Tetragonal ZrSnC2 from first principles

ZrSnC2 was modelled from SiC (F-43m) by replacing 50% of the Si by W in an ordered pattern, then replacing W by Sn, then replacing Si by Zr.

The geometry is from PBEsol (VASP, 520 eV cutoff) under symmetry constraints. Single-point runs followed with the hybrid HSE06@PBE (GPAW) and PBE+SOC (GPAW). Values from the machine-learned potential MACE-MPA-0 follow a separate relaxation.

Computing times, on virtual CPUs of a shared server
Method | k-points | One run
PBEsol (VASP) | 11×11×8 | not given
PBE+SOC (GPAW) | 11×11×8 | 5.1 min on 2 CPUs
r2SCAN (GPAW) | 11×11×8 | 3 min on 2 CPUs
HSE06@PBE (GPAW) | 6×6×5 | 3.5 min on 2 CPUs
MACE-MPA-0 | n/a | 1.6 s on 1 CPU
One run is the wall time to compute the 4-atom cell from scratch, at fixed geometry with those k-points, plus any analysis of its bands, orbitals and charges, which differs between methods.

The HSE06@PBE k-mesh misses a band edge, which was reached by a step of 0.10 eV along the PBEsol bands. The formation energy's elemental references include diamond-cubic C.

The crystal is tetragonal (P-4m2). Its primitive cell in POSCAR format:
ZrSnC2
1.0
-2.5323 0 2.5323
-2.5323 0 -2.5323
0 -5.0449 0
C Sn Zr
2 1 1
Direct
0 0 0.9967
0.5 0.5 0.5033
0 0.5 0.25
0.5 0 0.75

Zr has 4 C at 2.18 Å; Sn has 4 C at 2.20 Å.

Property | Method and value
Band gap (eV) | PBEsol gives 0.30, HSE06@PBE gives 1.26, PBE+SOC gives 0.39
Formation energy (eV/atom) | PBEsol gives 0.367, MACE-MPA-0 gives 0.426
Volume per atom (Å³) | PBEsol gives 16.18, MACE-MPA-0 gives 16.25
Bulk modulus (GPa) | MACE-MPA-0 gives 101
Harmonic-mean electron mass (m_e) | PBEsol gives 0.307, PBE+SOC gives 0.313
Harmonic-mean hole mass (m_e) | PBEsol gives 0.56, PBE+SOC gives 0.56
Highest TO phonon at Γ (cm⁻¹) | PBEsol gives 651, MACE-MPA-0 gives 523

In PBEsol the gap is indirect; the valence edge is mainly C p; the conduction edge is mainly Zr d and Sn s.

At 0 K, PBEsol finds no imaginary vibration at the zone centre. In PBEsol it is unstable against its elements.